Relaxed structures: Ga4BP5

Films of Ga4BP5 with (11-20) faces were cut to different thicknesses. Each has the bulk's composition, and bare surfaces. Indices refer to the conventional cell of the ordered crystal (R3m). On the cubic axes of the simpler crystal in which B and Ga aren't told apart, (11-20) is of the type {110}. The in-plane lattice was held at the bulk's, and all atoms relaxed.

The (11-20) surface of Ga4BP5 (R3m), 3.7 Å film, relaxed in HSE06:
20
Lattice="15.5179 -0.0013 0 -0.9008 6.4149 0 0 0 14.8613" pbc="T T F"
P 14.446 1.339 6.216
P 8.034 2.263 6.201
P 10.788 5.021 6.185
P 4.256 5.969 6.322
P 1.968 3.782 6.998
Ga 12.416 0.618 7.121
Ga 5.979 1.581 7.069
Ga 8.755 4.298 7.085
B 2.581 5.615 7.192
Ga -0.242 3.186 7.345
Ga -0.692 6.394 7.516
B 3.031 2.408 7.669
Ga 11.965 3.826 7.74
Ga 9.205 1.09 7.776
Ga 5.529 4.788 7.792
P 2.418 0.575 7.864
P 4.706 2.762 8.539
P 13.996 4.546 8.646
P 11.238 1.814 8.676
P 7.584 5.47 8.661

The (11-20) surface of Ga4BP5 (R3m), 3.7 Å film, relaxed in PBEsol:
20
Lattice="15.4595 0.0008 0 -0.8966 6.3845 0 0 0 14.8613" pbc="T T F"
P 14.382 1.338 6.209
P 8.004 2.256 6.19
P 10.741 5.006 6.174
P 4.242 5.942 6.311
P 1.961 3.766 7.002
Ga 12.367 0.617 7.137
Ga 5.968 1.568 7.088
Ga 8.728 4.273 7.104
B 2.578 5.585 7.195
Ga -0.245 3.171 7.351
Ga -0.694 6.363 7.51
B 3.026 2.393 7.667
Ga 11.918 3.809 7.724
Ga 9.177 1.081 7.758
Ga 5.52 4.76 7.774
P 2.409 0.574 7.86
P 4.691 2.75 8.55
P 11.189 1.814 8.687
P 13.934 4.531 8.652
P 7.556 5.448 8.671

The (11-20) surface of Ga4BP5 (R3m), 3.7 Å film, relaxed in r2SCAN:
20
Lattice="15.4843 -0.0041 0 -0.9 6.4092 0 0 0 14.8613" pbc="T T F"
P 14.408 1.34 6.223
P 8.023 2.256 6.206
P 10.763 5.017 6.188
P 4.253 5.964 6.331
P 1.956 3.776 7.003
Ga 12.384 0.618 7.122
Ga 5.976 1.577 7.073
Ga 8.738 4.29 7.084
B 2.574 5.605 7.193
Ga -0.249 3.187 7.348
Ga -0.699 6.391 7.514
B 3.024 2.4 7.668
Ga 11.934 3.823 7.739
Ga 9.188 1.085 7.777
Ga 5.526 4.782 7.788
P 2.406 0.571 7.859
P 4.703 2.76 8.531
P 13.958 4.544 8.639
P 11.213 1.813 8.673
P 7.573 5.461 8.655

The (11-20) surface of Ga4BP5 (R3m), 5.6 Å film, relaxed in HSE06:
30
Lattice="15.5179 -0.0013 0 -0.9008 6.4149 0 0 0 16.7226" pbc="T T F"
P 14.693 0.995 6.173
P 8.18 2.076 6.202
P 10.972 4.765 6.166
P 4.212 5.985 6.331
Ga 12.463 0.514 6.719
Ga 8.771 4.245 6.723
Ga 5.961 1.649 6.766
Ga -0.365 3.114 6.846
P 1.874 3.866 7.253
B 2.659 5.715 7.455
Ga 0.043 0.326 8.361
P 2.4 0.611 8.361
Ga 8.954 1.357 8.361
P 11.315 1.724 8.361
B 2.928 2.549 8.361
P 4.827 2.942 8.361
Ga 11.653 4.066 8.361
P 13.979 4.446 8.361
Ga 5.259 5.279 8.361
P 7.644 5.451 8.361
B 2.659 5.715 9.267
P 1.874 3.866 9.47
Ga -0.365 3.114 9.877
Ga 12.463 0.514 10.004
Ga 5.961 1.649 9.957
Ga 8.771 4.245 9.999
P 4.212 5.985 10.392
P 14.693 0.995 10.55
P 8.18 2.076 10.521
P 10.972 4.765 10.557

The (11-20) surface of Ga4BP5 (R3m), 5.6 Å film, relaxed in PBEsol:
30
Lattice="15.4595 0.0008 0 -0.8966 6.3845 0 0 0 16.7226" pbc="T T F"
P 14.639 0.975 6.171
P 8.163 2.051 6.197
P 10.936 4.732 6.161
P 4.192 5.953 6.325
Ga 12.416 0.504 6.737
Ga 8.744 4.214 6.743
Ga 5.954 1.637 6.785
Ga -0.373 3.092 6.863
P 1.87 3.853 7.246
B 2.642 5.7 7.444
Ga 0.029 0.349 8.361
P 2.392 0.621 8.361
Ga 8.917 1.368 8.361
P 11.271 1.725 8.361
B 2.924 2.547 8.361
P 4.818 2.94 8.361
Ga 11.593 4.065 8.361
P 13.914 4.441 8.361
Ga 5.239 5.274 8.361
P 7.611 5.432 8.361
B 2.642 5.7 9.279
P 1.87 3.853 9.477
Ga 5.954 1.637 9.937
Ga -0.373 3.092 9.86
Ga 12.416 0.504 9.986
Ga 8.744 4.214 9.979
P 4.192 5.953 10.398
P 8.163 2.051 10.526
P 14.639 0.975 10.552
P 10.936 4.732 10.561

The (11-20) surface of Ga4BP5 (R3m), 5.6 Å film, relaxed in r2SCAN:
30
Lattice="15.4843 -0.0041 0 -0.9 6.4092 0 0 0 16.7226" pbc="T T F"
P 14.653 0.995 6.176
P 8.168 2.072 6.205
P 10.944 4.762 6.17
P 4.209 5.977 6.334
Ga 12.43 0.513 6.72
Ga 8.751 4.237 6.726
Ga 5.958 1.642 6.768
Ga -0.373 3.112 6.852
P 1.866 3.859 7.247
B 2.65 5.711 7.449
Ga 0.032 0.331 8.361
P 2.391 0.61 8.361
Ga 8.94 1.356 8.361
P 11.292 1.723 8.361
B 2.929 2.545 8.361
P 4.829 2.933 8.361
Ga 11.622 4.062 8.361
P 13.94 4.443 8.361
Ga 5.26 5.268 8.361
P 7.631 5.446 8.361
B 2.65 5.711 9.273
P 1.866 3.859 9.475
Ga -0.373 3.112 9.87
Ga 12.43 0.513 10.002
Ga 5.958 1.642 9.955
Ga 8.751 4.237 9.997
P 4.209 5.977 10.388
P 14.653 0.995 10.546
P 8.168 2.072 10.517
P 10.944 4.762 10.553

The (11-20) surface of Ga4BP5 (R3m), 7.4 Å film, relaxed in HSE06:
40
Lattice="15.5179 -0.0013 0 -0.9008 6.4149 0 0 0 18.5839" pbc="T T F"
P 8.061 2.173 6.139
P 10.986 4.793 6.136
P 14.773 1.008 6.157
P 4.152 5.991 6.271
Ga 12.569 0.505 6.786
Ga 5.873 1.69 6.813
Ga 8.794 4.29 6.76
P 2.13 3.694 6.866
Ga -0.116 3.077 6.977
B 2.521 5.64 7.21
Ga 0.097 0.149 8.207
Ga 8.951 1.364 8.181
Ga 11.78 3.986 8.222
Ga 5.262 5.148 8.202
P 11.301 1.691 8.345
P 2.477 0.424 8.436
P 4.742 2.891 8.437
P 14.117 4.312 8.423
P 7.595 5.484 8.352
B 2.798 2.619 8.475
P 2.027 3.632 10.148
B 2.348 5.827 10.109
P 4.292 6.099 10.147
P 14.568 1.104 10.161
P 8.045 2.276 10.232
P 10.85 4.898 10.239
Ga 12.23 0.778 10.362
Ga 5.712 1.94 10.382
Ga -0.354 3.357 10.377
Ga 8.501 4.571 10.403
B 2.971 2.432 11.373
Ga -0.567 6.285 11.607
P 2.58 0.486 11.718
Ga 9.244 1.082 11.824
Ga 12.118 3.713 11.798
Ga 5.423 4.898 11.771
P 4.603 2.784 12.312
P 11.437 1.586 12.447
P 14.322 4.215 12.427
P 7.611 5.381 12.445

The (11-20) surface of Ga4BP5 (R3m), 7.4 Å film, relaxed in PBEsol:
40
Lattice="15.4595 0.0008 0 -0.8966 6.3845 0 0 0 18.5839" pbc="T T F"
P 8.037 2.155 6.137
P 10.954 4.764 6.137
P 14.721 0.998 6.157
P 4.134 5.95 6.274
Ga 12.526 0.498 6.809
Ga 5.861 1.67 6.833
Ga 8.77 4.261 6.782
P 2.119 3.686 6.892
Ga -0.122 3.054 7.004
B 2.507 5.619 7.228
Ga 0.095 0.163 8.215
Ga 8.914 1.367 8.183
Ga 11.727 3.979 8.23
Ga 5.246 5.129 8.203
P 11.253 1.69 8.349
P 2.466 0.434 8.441
P 4.726 2.879 8.443
P 14.055 4.305 8.43
P 7.57 5.461 8.359
B 2.788 2.597 8.487
P 2.018 3.627 10.143
B 2.34 5.789 10.097
P 4.277 6.071 10.141
P 14.504 1.113 10.154
P 8.018 2.269 10.225
P 10.804 4.883 10.235
Ga 12.175 0.787 10.353
Ga 5.695 1.936 10.381
Ga -0.354 3.355 10.369
Ga 8.466 4.559 10.401
B 2.955 2.427 11.356
Ga -0.57 6.247 11.58
P 2.567 0.494 11.692
Ga 9.218 1.069 11.802
Ga 12.078 3.691 11.775
Ga 5.413 4.862 11.751
P 4.583 2.758 12.31
P 11.402 1.571 12.447
P 14.273 4.19 12.427
P 7.589 5.347 12.447

The (11-20) surface of Ga4BP5 (R3m), 7.4 Å film, relaxed in r2SCAN:
40
Lattice="15.4843 -0.0041 0 -0.9 6.4092 0 0 0 18.5839" pbc="T T F"
P 8.049 2.169 6.148
P 10.963 4.785 6.145
P 14.736 1.002 6.166
P 4.155 5.988 6.28
Ga 12.537 0.5 6.788
Ga 5.868 1.689 6.819
Ga 8.775 4.283 6.764
P 2.109 3.689 6.86
Ga -0.129 3.071 6.979
B 2.508 5.63 7.197
Ga 0.091 0.15 8.213
Ga 8.936 1.362 8.186
Ga 11.752 3.98 8.229
Ga 5.258 5.147 8.206
P 11.277 1.688 8.343
P 2.467 0.417 8.425
P 4.74 2.893 8.435
P 14.082 4.307 8.42
P 7.584 5.48 8.351
B 2.794 2.62 8.467
B 2.344 5.824 10.117
P 4.29 6.098 10.149
P 14.532 1.103 10.164
P 8.034 2.275 10.233
P 2.017 3.622 10.159
P 10.827 4.893 10.241
Ga 12.202 0.775 10.355
Ga 5.708 1.942 10.378
Ga -0.359 3.355 10.371
Ga 8.486 4.567 10.398
B 2.958 2.425 11.387
Ga -0.579 6.276 11.605
P 2.559 0.484 11.724
Ga 9.225 1.078 11.819
Ga 12.087 3.705 11.795
Ga 5.418 4.894 11.765
P 4.605 2.783 12.304
P 11.413 1.58 12.439
P 14.286 4.206 12.418
P 7.599 5.374 12.436
